Monoclinic MgAgGaTe3 from first principles

The starting structure is a calculated one, made by putting other elements into a structure from the Materials Project or the Crystallography Open Database and relaxing it with the learned potential PET-OMat.

The geometry is from HSE06 (our DFT code, 420 eV cutoff) under symmetry constraints. Values from r2SCAN (our DFT code) and the machine-learned potential PET-OMat-S follow a separate relaxation.

Computing times, on virtual CPUs of a shared AMD EPYC server
Method | k-points | One run
HSE06 (our DFT code) | 4×3×4 | 56 s on 2 CPUs
r2SCAN (our DFT code) | 6×5×6 | 96 s on 1 CPU
SCAN (VASP) | 6×5×6 | not given
HSE03 (our DFT code) | 4×3×4 | 57 s on 2 CPUs
PET-OMat-S | n/a | under 1 s on 1 CPU
One run is the wall time to compute the 6-atom cell from scratch, at fixed geometry with those k-points, plus any analysis of its bands, orbitals and charges, which differs between methods. Semilocal runs correct the energies, forces and stresses of HSE06 (our DFT code) and HSE03 (our DFT code) for a coarse k-mesh, and a single run's time leaves them out.

Spin-orbit coupling is left out of the properties listed below, though the crystal holds Te. The HSE06 k-mesh is coarse, which can put its gap about 0.05 eV off.

Property | Method and value
Band gap (eV) | HSE06 gives 1.03, r2SCAN gives 0.58
Formation energy (eV/atom) | HSE06 gives −0.590, r2SCAN gives −0.551, PET-OMat-S gives −0.466
Volume per atom (Å³) | HSE06 gives 31.95, r2SCAN gives 31.83, PET-OMat-S gives 32.75
Bulk modulus (GPa) | PET-OMat-S gives 37
Harmonic-mean electron mass (m_e) | r2SCAN gives 0.129
Shear modulus (GPa) | PET-OMat-S gives 14

In HSE06 the gap is nearly direct. Local-orbital vdW-DF in the program SIESTA disagrees on the band gap, giving 0.03 eV. All-electron LDA in the program FLEUR disagrees on the band gap, giving 0.08 eV.

At 0 K, HSE06 finds no imaginary vibration at the zone centre.

The crystal is monoclinic (Cm). Its primitive cell in POSCAR format:
MgAgGaTe3
1.0
0 4.4362 0
-2.7721 0 5.8264
7.4386 -2.2181 -0.0465
Mg Ga Ag Te
1 1 1 3
Direct
0.6707 0.6745 0.3415
0.339 0.3609 0.678
0.9993 0.003 0.9986
0.8361 0.1143 0.6722
0.4995 0.743 0.9989
0.1756 0.4202 0.3512

Mg has 4 Te at 2.77 to 2.83 Å; Ga has 4 Te at 2.58 to 2.72 Å; Ag has 4 Te at 2.78 to 2.82 Å.